Orthorhombic SbGa2Al4P7 from first principles

SbGa2Al4P7 was modelled from InGa2Al4P7 (Imm2; itself made from AlP by substitution) by replacing In by Sb.

The geometry is from r2SCAN (VASP, 500 eV cutoff) under symmetry constraints. Values from PBEsol (VASP) and the machine-learned potential PET-OMAD-S follow a separate relaxation.

Computing times, on virtual CPUs of a shared Intel Xeon server
Method | k-points | One run
r2SCAN (VASP) | 8×8×8 | 3.8 min on 16 CPUs
PBEsol (VASP) | 8×8×8 | 3.4 min on 8 CPUs
PET-OMAD-S | n/a | under 1 s on 1 CPU
One run is the wall time to compute the 14-atom cell from scratch, at fixed geometry with those k-points, plus any analysis of its bands, orbitals and charges, which differs between methods.

A machine-learned potential finds that this structure, once disturbed, distorts and gains at least 37 meV per atom. The formation energy's elemental references include orthorhombic P. The density of states is a broadened average over interpolated bands, and can be 20% or more from the value at the Fermi level itself.

Method | Formation energy (eV/atom) | Volume per atom (Å³) | Density of states within 0.4 eV of E_F (states/eV per atom)
r2SCAN | −0.443 | 21.69 | 0.18
PBEsol | −0.321 | 21.52 | 0.21
PET-OMAD-S | −0.329 | 21.47 | n/a

It has no band gap in r2SCAN.

At 0 K, PET-OMAD-S finds it unstable, with imaginary vibration at the zone centre (down to 35i cm⁻¹).

The crystal is orthorhombic (Imm2). Its primitive cell in extended XYZ format, in Å:
14
Lattice="0 -3.8928 0 -3.8913 0 0 1.9456 -1.9464 -20.0489" pbc="T T T"
Al 0 -3.893 -16.96
Al -1.946 -1.946 -14.241
Al -1.946 -1.946 -8.817
Al 0 -3.893 -6.099
P -1.946 -3.893 -18.316
P 0 -1.946 -15.602
P -1.946 -3.893 -12.89
P 0 -1.946 -10.172
P -1.946 -3.893 -7.459
P 0 -1.946 -4.768
P -1.946 -3.893 -0.968
Ga -1.946 -1.946 -19.673
Ga 0 -3.893 -11.529
Sb -1.946 -1.946 -2.872